Relaxed structures: LaPbAlTiO6

In LaPbAlTiO6, every Pb atom was replaced by Ge, Sn or Ba. Each began in the structure of LaPbAlTiO6, and the atoms and the lattice relaxed within its symmetry.

LaPbAlTiO6 (F-43m), unstable to distortion according to a learned potential, relaxed in SCAN (VASP):
{"group": "F-43m", "cell": {"a": 7.702}, "sites": [["Al", "4c", 0.25, 0.25, 0.25], ["La", "4b", 0, 0, 0.5], ["O", "24g", 0.0037, 0.25, 0.25], ["Pb", "4a", 0, 0, 0], ["Ti", "4d", 0.25, 0.25, 0.75]]}

LaGeAlTiO6 (F-43m), unstable to distortion according to a learned potential, relaxed in r2SCAN (VASP):
{"group": "F-43m", "cell": {"a": 7.627}, "sites": [["Al", "4c", 0.25, 0.25, 0.25], ["Ge", "4a", 0, 0, 0], ["La", "4b", 0, 0, 0.5], ["O", "24g", 0.0039, 0.25, 0.25], ["Ti", "4d", 0.25, 0.25, 0.75]]}

LaGeAlTiO6 (F-43m), unstable to distortion according to a learned potential, relaxed in PBE (VASP):
{"group": "F-43m", "cell": {"a": 7.68}, "sites": [["Al", "4c", 0.25, 0.25, 0.25], ["Ge", "4a", 0, 0, 0], ["La", "4b", 0, 0, 0.5], ["O", "24g", 0.0036, 0.25, 0.25], ["Ti", "4d", 0.25, 0.25, 0.75]]}

LaGeAlTiO6 (F-43m), unstable to distortion according to a learned potential, relaxed in SCAN (VASP):
{"group": "F-43m", "cell": {"a": 7.619}, "sites": [["Al", "4c", 0.25, 0.25, 0.25], ["Ge", "4a", 0, 0, 0], ["La", "4b", 0, 0, 0.5], ["O", "24g", 0.0041, 0.25, 0.25], ["Ti", "4d", 0.25, 0.25, 0.75]]}

LaSnAlTiO6 (F-43m), unstable to distortion according to a learned potential, relaxed in r2SCAN (VASP):
{"group": "F-43m", "cell": {"a": 7.698}, "sites": [["Al", "4c", 0.25, 0.25, 0.25], ["La", "4b", 0, 0, 0.5], ["O", "24g", 0.0035, 0.25, 0.25], ["Sn", "4a", 0, 0, 0], ["Ti", "4d", 0.25, 0.25, 0.75]]}

LaSnAlTiO6 (F-43m), unstable to distortion according to a learned potential, relaxed in SCAN (VASP):
{"group": "F-43m", "cell": {"a": 7.686}, "sites": [["Al", "4c", 0.25, 0.25, 0.25], ["La", "4b", 0, 0, 0.5], ["O", "24g", 0.0037, 0.25, 0.25], ["Sn", "4a", 0, 0, 0], ["Ti", "4d", 0.25, 0.25, 0.75]]}

LaBaAlTiO6 (F-43m), relaxed in PBE (VASP):
{"group": "F-43m", "cell": {"a": 7.84}, "sites": [["Al", "4c", 0.25, 0.25, 0.25], ["Ba", "4a", 0, 0, 0], ["La", "4b", 0, 0, 0.5], ["O", "24g", 0.0026, 0.25, 0.25], ["Ti", "4d", 0.25, 0.25, 0.75]]}

LaBaAlTiO6 (F-43m), relaxed in SCAN (VASP):
{"group": "F-43m", "cell": {"a": 7.782}, "sites": [["Al", "4c", 0.25, 0.25, 0.25], ["Ba", "4a", 0, 0, 0], ["La", "4b", 0, 0, 0.5], ["O", "24g", 0.0031, 0.25, 0.25], ["Ti", "4d", 0.25, 0.25, 0.75]]}

LaBaAlTiO6 (F-43m), held on the lattice of LaPbAlTiO6, relaxed in r2SCAN (VASP):
{"group": "F-43m", "cell": {"a": 7.723}, "sites": [["Al", "4c", 0.25, 0.25, 0.25], ["Ba", "4a", 0, 0, 0], ["La", "4b", 0, 0, 0.5], ["O", "24g", 0.0032, 0.25, 0.25], ["Ti", "4d", 0.25, 0.25, 0.75]]}

LaBaAlTiO6 (F-43m), held on the lattice of LaPbAlTiO6, relaxed in PBE (VASP):
{"group": "F-43m", "cell": {"a": 7.779}, "sites": [["Al", "4c", 0.25, 0.25, 0.25], ["Ba", "4a", 0, 0, 0], ["La", "4b", 0, 0, 0.5], ["O", "24g", 0.0029, 0.25, 0.25], ["Ti", "4d", 0.25, 0.25, 0.75]]}

LaBaAlTiO6 (F-43m), held on the lattice of LaPbAlTiO6, relaxed in SCAN (VASP):
{"group": "F-43m", "cell": {"a": 7.702}, "sites": [["Al", "4c", 0.25, 0.25, 0.25], ["Ba", "4a", 0, 0, 0], ["La", "4b", 0, 0, 0.5], ["O", "24g", 0.0035, 0.25, 0.25], ["Ti", "4d", 0.25, 0.25, 0.75]]}
